Relaxed structures: HfZrPtSe6

The amount of Cr in HfZrPtSe6 was varied, by putting it in place of one Pt atom in cells of 54 and 36 atoms. In each cell the atoms and the lattice relaxed.

Cr substituting for Pt in HfZrPtSe6 (Cm), 16.7% Cr, spin-polarized, relaxed in r2SCAN+rVV10:
54
Lattice="4.7209 5.6046 8.0939 4.7209 -5.6046 8.0939 9.4 -5.6046 -8.4761" pbc="T T T"
Hf 10.906 -3.751 -5.786
Se 10.091 -5.605 -4.071
Zr 5.59 -3.734 -2.729
Se 8.008 -3.736 -1.769
Se 11.685 -7.472 -1.321
Se 11.685 -3.737 -1.321
Se 4.598 -1.873 -1.139
Pt 7.031 -1.868 -0.316
Cr 0.02 0 0.004
Se 9.333 -5.605 0.764
Se 9.34 -1.871 0.754
Se 2.343 0 1.024
Se 13.268 -9.316 1.111
Se 13.304 -5.605 1.05
Se 13.268 -1.893 1.11
Se 6.257 -3.737 1.213
Se 6.264 0 1.214
Hf 15.627 -1.853 2.308
Hf 15.668 -5.605 2.368
Hf 8.625 -7.475 2.547
Hf 8.625 -3.734 2.547
Hf 8.638 0 2.535
Se 11.052 -7.466 3.531
Se 11.052 -3.743 3.531
Se 11.066 0 3.523
Se 3.988 -1.861 3.715
Se 3.988 1.861 3.715
Se 14.824 -7.468 4.024
Se 14.824 -3.741 4.024
Se 7.739 -5.605 4.186
Se 7.752 -1.861 4.18
Se 7.752 1.861 4.18
Zr 10.3 -5.605 5.378
Zr 10.311 -1.871 5.365
Zr 3.258 -3.719 5.532
Zr 3.257 0 5.539
Zr 3.258 3.719 5.532
Se 12.724 -5.605 6.324
Se 12.729 -1.868 6.325
Se 5.654 -3.761 6.554
Se 5.663 0 6.56
Se 5.654 3.761 6.554
Se 16.494 -5.605 6.771
Se 9.328 0 6.947
Se 9.319 -3.732 6.955
Pt 11.752 -3.736 7.777
Pt 11.753 0 7.778
Pt 4.692 -1.881 8.012
Pt 4.692 1.881 8.012
Se 14.06 -3.733 8.848
Se 7.005 -1.867 9.066
Se 7.005 1.867 9.066
Se 10.978 -1.868 9.307
Se 8.72 0 11.785

Cr substituting for Pt in HfZrPtSe6 (Cm), 16.7% Cr, spin-polarized, relaxed in rVV10:
54
Lattice="4.792 5.6942 8.2126 4.792 -5.6942 8.2126 9.2603 -5.6942 -8.4363" pbc="T T T"
Hf 10.799 -3.815 -5.693
Se 9.969 -5.694 -3.961
Zr 5.555 -3.792 -2.674
Se 8.006 -3.796 -1.755
Se 11.564 -7.587 -1.197
Se 11.564 -3.802 -1.197
Se 4.499 -1.904 -1.115
Pt 6.98 -1.898 -0.272
Cr 0.018 0 0.008
Se 9.303 -5.694 0.879
Se 9.312 -1.9 0.866
Se 2.37 0 1.051
Se 13.231 -5.694 1.241
Se 13.192 -9.486 1.291
Se 6.209 -3.796 1.309
Se 13.192 -1.902 1.291
Se 6.218 0 1.31
Hf 15.591 -1.879 2.52
Hf 15.639 -5.694 2.608
Hf 8.614 -7.596 2.703
Hf 8.614 -3.792 2.703
Hf 8.628 0 2.692
Se 11.09 0 3.643
Se 11.075 -7.584 3.651
Se 11.075 -3.804 3.651
Se 4.053 -1.894 3.775
Se 4.053 1.894 3.775
Se 14.772 -7.593 4.262
Se 7.701 -5.694 4.338
Se 14.772 -3.796 4.262
Se 7.714 -1.89 4.334
Se 7.714 1.89 4.334
Zr 10.347 -1.902 5.538
Zr 10.335 -5.694 5.551
Zr 3.329 -3.773 5.638
Zr 3.333 0 5.634
Zr 3.329 3.773 5.638
Se 12.792 -5.694 6.457
Se 12.798 -1.898 6.458
Se 5.752 -3.849 6.647
Se 5.771 0 6.63
Se 5.752 3.849 6.647
Se 16.473 -5.694 7.035
Se 9.291 -3.791 7.098
Se 9.304 0 7.089
Pt 11.772 -3.796 7.941
Pt 11.774 0 7.942
Pt 4.756 -1.916 8.116
Pt 4.756 1.916 8.116
Se 14.104 -3.794 9.079
Se 7.106 -1.894 9.226
Se 7.106 1.894 9.226
Se 11.001 -1.898 9.521
Se 8.858 0 11.968

Cr substituting for Pt in HfZrPtSe6 (Cm), 25% Cr, spin-polarized, relaxed in r2SCAN+rVV10:
36
Lattice="7.0436 -5.5892 -0.2033 2.339 -3.7362 -8.3001 7.0616 9.3367 -0.19" pbc="T T T"
Se 11.69 -1.865 -7.532
Se 11.698 1.871 -7.54
Se 4.674 -3.723 -7.295
Se 4.632 0.006 -7.331
Se 8.58 -3.725 -7.066
Se 8.581 0.014 -7.069
Se 8.514 -7.448 -7.017
Se 8.543 3.716 -7.013
Hf 10.952 0.002 -5.773
Hf 10.911 3.748 -5.817
Hf 10.942 -3.722 -5.747
Hf 3.83 -1.87 -5.626
Se 13.4 -0.005 -4.795
Se 6.319 -5.59 -4.609
Se 6.315 -1.845 -4.588
Se 6.339 1.861 -4.565
Se 10.081 -1.848 -4.106
Se 10.095 1.869 -4.108
Se 10.084 5.598 -4.107
Se 3.027 0.004 -3.899
Zr 12.647 1.877 -2.985
Zr 5.566 -3.724 -2.8
Zr 5.568 -0.017 -2.746
Zr 5.604 3.73 -2.73
Se 7.962 -3.745 -1.75
Se 7.987 -0.009 -1.739
Se 8.012 3.755 -1.745
Se 7.994 7.5 -1.742
Se 11.746 3.737 -1.354
Se 11.671 0.019 -1.349
Se 4.601 -1.874 -1.141
Se 4.614 1.873 -1.135
Pt 7.014 -1.876 -0.28
Pt 7.033 1.878 -0.292
Pt 7.033 5.627 -0.284
Cr 0.011 0.001 -0.012

Cr substituting for Pt in HfZrPtSe6 (Cm), 25% Cr, spin-polarized, relaxed in rVV10:
36
Lattice="7.0295 -5.673 -0.144 2.2633 -3.7922 -8.3429 7.034 9.4595 -0.1267" pbc="T T T"
Se 11.621 -1.899 -7.481
Se 11.622 1.885 -7.491
Se 4.614 -3.78 -7.323
Se 4.582 0.002 -7.344
Se 8.403 -7.586 -6.983
Se 8.474 -3.792 -7.023
Se 8.466 0.003 -7.024
Se 8.422 3.778 -6.974
Hf 10.872 -3.785 -5.664
Hf 10.876 -0.009 -5.691
Hf 10.825 3.792 -5.747
Hf 3.767 -1.904 -5.625
Se 13.357 -0.012 -4.729
Se 6.296 -5.673 -4.611
Se 6.292 -1.876 -4.589
Se 6.316 1.883 -4.562
Se 9.982 -1.886 -4.019
Se 9.995 1.888 -4.018
Se 9.988 5.663 -4.018
Se 2.951 -0.007 -3.877
Zr 12.603 1.895 -2.88
Zr 5.552 -3.779 -2.766
Zr 5.553 -0.026 -2.707
Zr 5.582 3.777 -2.684
Se 7.974 -3.833 -1.725
Se 8.005 -0.016 -1.73
Se 8.025 3.805 -1.735
Se 7.994 7.624 -1.713
Se 11.575 0.008 -1.263
Se 11.677 3.779 -1.246
Se 4.529 -1.908 -1.12
Se 4.538 1.89 -1.111
Pt 7.006 1.898 -0.252
Cr 7.036 -5.674 -0.16
Pt 6.988 -1.917 -0.241
Pt 6.996 5.705 -0.242
